Computed properties of Sn2Ge3 (Cm)

The starting structure is that of Ge (Fd-3m), with 2/5 of the Ge replaced by Sn in one ordered arrangement.

How was it computed?
Our DFT code relaxed the cell in PBEsol, with our DFT code's soft PAW datasets, plane waves to 420 eV, Gaussian smearing of 0.1 eV. A copy was also relaxed with the machine-learned potential PET-OMat-S.

Computing times, on virtual CPUs of a shared Intel Xeon (Granite Rapids) server
Method | k-points | One run
PBEsol (our DFT code) | 8×8×8 | 3 min on 6 CPUs
r2SCAN+rVV10 (VASP) | 8×8×8 | not given
PET-OMat-S | n/a | under 1 s on 1 CPU
One run is the wall time to compute the 10-atom cell from scratch, at fixed geometry with those k-points, plus any analysis of its bands, orbitals and charges, which differs between methods.

The density of states is a broadened average over interpolated bands, and can be 20% or more from the value at the Fermi level itself.

Where are the atoms?
The crystal is monoclinic (Cm). Its primitive cell in extended XYZ format, in Å:
10
Lattice="0 -4.2642 0 7.0627 2.1321 0.0147 1.9451 -2.1321 9.0952" pbc="T T T"
Ge 7.006 -2.132 0.042
Ge 2.528 -4.264 5.356
Ge 2.06 -2.132 4.088
Ge 3.3 -2.132 1.95
Ge 5.721 -2.132 7.358
Ge 5.767 -2.132 2.17
Sn 8.333 -2.132 7.71
Sn 2.535 0 0.591
Sn 5.098 -4.264 5.95
Sn 6.531 0 3.524

What is known of its stability?
At 0 K, PET-OMat-S finds no imaginary vibration in a supercell of 80 atoms. In PBEsol it is unstable against its elements.

What does the calculation predict?
Property | PBEsol | PET-OMat-S
Formation energy (eV/atom) | 0.035 | 0.036
Bulk modulus (GPa) | n/a | 47
Density of states within 0.4 eV of E_F (states/eV per atom) | 0.08 | n/a